Relaxed structures: Cd2Zn4S2TeSe3

A uniaxial stress strained Cd2Zn4S2TeSe3 along [001]. Positive strain is tensile. Indices refer to the conventional cell of the ordered crystal (Cm). On the hexagonal axes of the simpler crystal in which Se and Te aren't told apart, [001] is of the type <10-10>. The atoms and the rest of the lattice relaxed, so that the only stress is the imposed one.

Cd2Zn4S2TeSe3 (Cm), -2% uniaxial strain along [001], relaxed in HSE06 (VASP):
{"group": "Cm", "cell": {"a": 21.368, "b": 4.165, "c": 7.003, "beta": 108.39}, "sites": [["Cd", "2a", 0.4068, 0.5, 0.2407], ["Cd", "2a", 0.4143, 0, 0.7512], ["S", "2a", 0.3661, 0, 0.3692], ["S", "2a", 0.3661, 0.5, 0.8607], ["Se", "2a", 0.0466, 0.5, 0.8777], ["Se", "2a", 0.2116, 0, 0.8789], ["Se", "2a", 0.2118, 0.5, 0.375], ["Te", "2a", 0.0445, 0, 0.3778], ["Zn", "2a", 0.09, 0, 0.7709], ["Zn", "2a", 0.0909, 0.5, 0.2455], ["Zn", "2a", 0.25, 0.5, 0.7492], ["Zn", "2a", 0.2512, 0, 0.2532]]}

Cd2Zn4S2TeSe3 (Cm), -2% uniaxial strain along [001], relaxed in PBEsol (VASP):
{"group": "Cm", "cell": {"a": 21.145, "b": 4.123, "c": 6.925, "beta": 108.33}, "sites": [["Cd", "2a", 0.0852, 0.5, 0.2473], ["Cd", "2a", 0.0934, 0, 0.7589], ["S", "2a", 0.1342, 0.5, 0.6299], ["S", "2a", 0.1343, 0, 0.1397], ["Se", "2a", 0.2882, 0, 0.6253], ["Se", "2a", 0.2882, 0.5, 0.1211], ["Se", "2a", 0.4531, 0, 0.1228], ["Te", "2a", 0.4555, 0.5, 0.6228], ["Zn", "2a", 0.2489, 0.5, 0.7467], ["Zn", "2a", 0.2501, 0, 0.2511], ["Zn", "2a", 0.409, 0, 0.755], ["Zn", "2a", 0.4098, 0.5, 0.2297]]}

Cd2Zn4S2TeSe3 (Cm), -2% uniaxial strain along [001], relaxed in r2SCAN (VASP):
{"group": "Cm", "cell": {"a": 21.282, "b": 4.149, "c": 6.972, "beta": 108.34}, "sites": [["Cd", "2a", 0.0851, 0.5, 0.2475], ["Cd", "2a", 0.0934, 0, 0.759], ["S", "2a", 0.1345, 0, 0.1402], ["S", "2a", 0.1347, 0.5, 0.6305], ["Se", "2a", 0.2883, 0.5, 0.1206], ["Se", "2a", 0.2883, 0, 0.6248], ["Se", "2a", 0.4527, 0, 0.1224], ["Te", "2a", 0.4553, 0.5, 0.6228], ["Zn", "2a", 0.2491, 0.5, 0.7465], ["Zn", "2a", 0.2501, 0, 0.2507], ["Zn", "2a", 0.4089, 0, 0.7553], ["Zn", "2a", 0.4097, 0.5, 0.2298]]}

Cd2Zn4S2TeSe3 (Cm), -1% uniaxial strain along [001], relaxed in HSE06 (VASP):
{"group": "Cm", "cell": {"a": 21.396, "b": 4.146, "c": 7.074, "beta": 108.94}, "sites": [["Cd", "2a", 0.4066, 0.5, 0.2395], ["Cd", "2a", 0.4141, 0, 0.7499], ["S", "2a", 0.3662, 0, 0.3698], ["S", "2a", 0.3663, 0.5, 0.8615], ["Se", "2a", 0.0467, 0.5, 0.8782], ["Se", "2a", 0.2118, 0, 0.8801], ["Se", "2a", 0.2119, 0.5, 0.3761], ["Te", "2a", 0.0447, 0, 0.3783], ["Zn", "2a", 0.0899, 0, 0.77], ["Zn", "2a", 0.0907, 0.5, 0.2444], ["Zn", "2a", 0.2499, 0.5, 0.7491], ["Zn", "2a", 0.2511, 0, 0.2531]]}

Cd2Zn4S2TeSe3 (Cm), -1% uniaxial strain along [001], relaxed in PBEsol (VASP):
{"group": "Cm", "cell": {"a": 21.174, "b": 4.105, "c": 6.996, "beta": 108.88}, "sites": [["Cd", "2a", 0.0856, 0.5, 0.2487], ["Cd", "2a", 0.0934, 0, 0.76], ["S", "2a", 0.134, 0.5, 0.6295], ["S", "2a", 0.1342, 0, 0.1387], ["Se", "2a", 0.288, 0, 0.6241], ["Se", "2a", 0.2881, 0.5, 0.1199], ["Se", "2a", 0.4531, 0, 0.1222], ["Te", "2a", 0.4553, 0.5, 0.6221], ["Zn", "2a", 0.2489, 0.5, 0.7469], ["Zn", "2a", 0.2503, 0, 0.2512], ["Zn", "2a", 0.4091, 0, 0.756], ["Zn", "2a", 0.41, 0.5, 0.2306]]}

Cd2Zn4S2TeSe3 (Cm), -1% uniaxial strain along [001], relaxed in r2SCAN (VASP):
{"group": "Cm", "cell": {"a": 21.312, "b": 4.131, "c": 7.043, "beta": 108.89}, "sites": [["Cd", "2a", 0.4063, 0.5, 0.2397], ["Cd", "2a", 0.4148, 0, 0.7517], ["S", "2a", 0.3655, 0, 0.3705], ["S", "2a", 0.3656, 0.5, 0.8607], ["Se", "2a", 0.0475, 0.5, 0.8779], ["Se", "2a", 0.2118, 0.5, 0.3765], ["Se", "2a", 0.212, 0, 0.8808], ["Te", "2a", 0.0447, 0, 0.377], ["Zn", "2a", 0.0903, 0, 0.7682], ["Zn", "2a", 0.0909, 0.5, 0.2437], ["Zn", "2a", 0.2497, 0.5, 0.7491], ["Zn", "2a", 0.2508, 0, 0.2542]]}

Cd2Zn4S2TeSe3 (Cm), +1% uniaxial strain along [001], relaxed in HSE06 (VASP):
{"group": "Cm", "cell": {"a": 21.375, "b": 4.112, "c": 7.217, "beta": 109.44}, "sites": [["Cd", "2a", 0.0865, 0.5, 0.9206], ["Cd", "2a", 0.0935, 0, 0.4246], ["S", "2a", 0.1333, 0.5, 0.6376], ["S", "2a", 0.1335, 0, 0.1303], ["Se", "2a", 0.2878, 0, 0.9533], ["Se", "2a", 0.2879, 0.5, 0.4577], ["Se", "2a", 0.4533, 0, 0.7857], ["Te", "2a", 0.4549, 0.5, 0.2893], ["Zn", "2a", 0.249, 0.5, 0.7508], ["Zn", "2a", 0.2503, 0, 0.2492], ["Zn", "2a", 0.4096, 0, 0.0617], ["Zn", "2a", 0.4104, 0.5, 0.5892]]}

Cd2Zn4S2TeSe3 (Cm), +1% uniaxial strain along [001], relaxed in PBEsol (VASP):
{"group": "Cm", "cell": {"a": 21.157, "b": 4.07, "c": 7.137, "beta": 109.44}, "sites": [["Cd", "2a", 0.0864, 0.5, 0.9205], ["Cd", "2a", 0.0935, 0, 0.4242], ["S", "2a", 0.1335, 0.5, 0.6379], ["S", "2a", 0.1339, 0, 0.1305], ["Se", "2a", 0.2877, 0, 0.9533], ["Se", "2a", 0.2879, 0.5, 0.4579], ["Se", "2a", 0.4531, 0, 0.7855], ["Te", "2a", 0.4547, 0.5, 0.2893], ["Zn", "2a", 0.249, 0.5, 0.7507], ["Zn", "2a", 0.2506, 0, 0.2495], ["Zn", "2a", 0.4095, 0, 0.0615], ["Zn", "2a", 0.4104, 0.5, 0.5893]]}

Cd2Zn4S2TeSe3 (Cm), +1% uniaxial strain along [001], relaxed in r2SCAN (VASP):
{"group": "Cm", "cell": {"a": 21.297, "b": 4.098, "c": 7.185, "beta": 109.46}, "sites": [["Cd", "2a", 0.086, 0.5, 0.9196], ["Cd", "2a", 0.0937, 0, 0.4239], ["S", "2a", 0.1339, 0.5, 0.6382], ["S", "2a", 0.1341, 0, 0.1299], ["Se", "2a", 0.2878, 0.5, 0.4575], ["Se", "2a", 0.2879, 0, 0.9532], ["Se", "2a", 0.4525, 0, 0.7857], ["Te", "2a", 0.4547, 0.5, 0.2899], ["Zn", "2a", 0.2491, 0.5, 0.751], ["Zn", "2a", 0.2506, 0, 0.2489], ["Zn", "2a", 0.4096, 0, 0.0627], ["Zn", "2a", 0.41, 0.5, 0.5895]]}

Cd2Zn4S2TeSe3 (Cm), +2% uniaxial strain along [001], relaxed in HSE06 (VASP):
{"group": "Cm", "cell": {"a": 21.322, "b": 4.097, "c": 7.289, "beta": 109.39}, "sites": [["Cd", "2a", 0.0869, 0.5, 0.9198], ["Cd", "2a", 0.0936, 0, 0.4236], ["S", "2a", 0.1331, 0.5, 0.6374], ["S", "2a", 0.1333, 0, 0.1306], ["Se", "2a", 0.2876, 0, 0.9538], ["Se", "2a", 0.2878, 0.5, 0.4583], ["Se", "2a", 0.4532, 0, 0.7864], ["Te", "2a", 0.4546, 0.5, 0.2896], ["Zn", "2a", 0.2491, 0.5, 0.7508], ["Zn", "2a", 0.2504, 0, 0.2493], ["Zn", "2a", 0.4098, 0, 0.0614], ["Zn", "2a", 0.4106, 0.5, 0.5892]]}

Cd2Zn4S2TeSe3 (Cm), +2% uniaxial strain along [001], relaxed in PBEsol (VASP):
{"group": "Cm", "cell": {"a": 21.1, "b": 4.054, "c": 7.208, "beta": 109.37}, "sites": [["Cd", "2a", 0.0867, 0.5, 0.9201], ["Cd", "2a", 0.0935, 0, 0.4234], ["S", "2a", 0.1332, 0.5, 0.638], ["S", "2a", 0.1338, 0, 0.1311], ["Se", "2a", 0.2875, 0, 0.9539], ["Se", "2a", 0.2877, 0.5, 0.4587], ["Se", "2a", 0.4531, 0, 0.7859], ["Te", "2a", 0.4544, 0.5, 0.2892], ["Zn", "2a", 0.249, 0.5, 0.7507], ["Zn", "2a", 0.2507, 0, 0.2497], ["Zn", "2a", 0.4096, 0, 0.0606], ["Zn", "2a", 0.4106, 0.5, 0.5888]]}

Cd2Zn4S2TeSe3 (Cm), +2% uniaxial strain along [001], relaxed in r2SCAN (VASP):
{"group": "Cm", "cell": {"a": 21.243, "b": 4.082, "c": 7.256, "beta": 109.44}, "sites": [["Cd", "2a", 0.0863, 0.5, 0.9188], ["Cd", "2a", 0.0938, 0, 0.4225], ["S", "2a", 0.1336, 0.5, 0.6378], ["S", "2a", 0.1341, 0, 0.1301], ["Se", "2a", 0.2875, 0.5, 0.4578], ["Se", "2a", 0.2878, 0, 0.9533], ["Se", "2a", 0.4525, 0, 0.7868], ["Te", "2a", 0.4544, 0.5, 0.291], ["Zn", "2a", 0.2491, 0.5, 0.7506], ["Zn", "2a", 0.2509, 0, 0.2483], ["Zn", "2a", 0.4098, 0, 0.0631], ["Zn", "2a", 0.4101, 0.5, 0.5899]]}

Cd2Zn4S2TeSe3 (Cm), +2% uniaxial strain along [001], other dimensions held, relaxed in HSE06 (VASP):
{"group": "Cm", "cell": {"a": 21.471, "b": 4.129, "c": 7.289, "beta": 109.81}, "sites": [["Cd", "2a", 0.4064, 0.5, 0.2359], ["Cd", "2a", 0.413, 0, 0.7451], ["S", "2a", 0.3667, 0.5, 0.8634], ["S", "2a", 0.3668, 0, 0.3703], ["Se", "2a", 0.0468, 0.5, 0.8807], ["Se", "2a", 0.2122, 0, 0.8825], ["Se", "2a", 0.2123, 0.5, 0.3783], ["Te", "2a", 0.0453, 0, 0.3811], ["Zn", "2a", 0.0895, 0, 0.7688], ["Zn", "2a", 0.0902, 0.5, 0.2427], ["Zn", "2a", 0.2498, 0.5, 0.7485], ["Zn", "2a", 0.251, 0, 0.2526]]}

Cd2Zn4S2TeSe3 (Cm), +2% uniaxial strain along [001], other dimensions held, relaxed in PBEsol (VASP):
{"group": "Cm", "cell": {"a": 21.245, "b": 4.087, "c": 7.208, "beta": 109.76}, "sites": [["Cd", "2a", 0.0868, 0.5, 0.2544], ["Cd", "2a", 0.0935, 0, 0.7642], ["S", "2a", 0.1333, 0.5, 0.6294], ["S", "2a", 0.1337, 0, 0.1371], ["Se", "2a", 0.2876, 0, 0.6215], ["Se", "2a", 0.2878, 0.5, 0.1172], ["Se", "2a", 0.4531, 0, 0.1192], ["Te", "2a", 0.4545, 0.5, 0.6187], ["Zn", "2a", 0.249, 0.5, 0.7476], ["Zn", "2a", 0.2505, 0, 0.2519], ["Zn", "2a", 0.4096, 0, 0.7575], ["Zn", "2a", 0.4105, 0.5, 0.2314]]}

Cd2Zn4S2TeSe3 (Cm), +2% uniaxial strain along [001], other dimensions held, relaxed in r2SCAN (VASP):
{"group": "Cm", "cell": {"a": 21.385, "b": 4.114, "c": 7.256, "beta": 109.78}, "sites": [["Cd", "2a", 0.4062, 0.5, 0.2349], ["Cd", "2a", 0.4136, 0, 0.7453], ["S", "2a", 0.366, 0.5, 0.8618], ["S", "2a", 0.3662, 0, 0.3699], ["Se", "2a", 0.0475, 0.5, 0.8822], ["Se", "2a", 0.2122, 0.5, 0.3779], ["Se", "2a", 0.2123, 0, 0.8826], ["Te", "2a", 0.0455, 0, 0.3822], ["Zn", "2a", 0.0899, 0, 0.7699], ["Zn", "2a", 0.0903, 0.5, 0.2437], ["Zn", "2a", 0.2494, 0.5, 0.7472], ["Zn", "2a", 0.2509, 0, 0.2525]]}
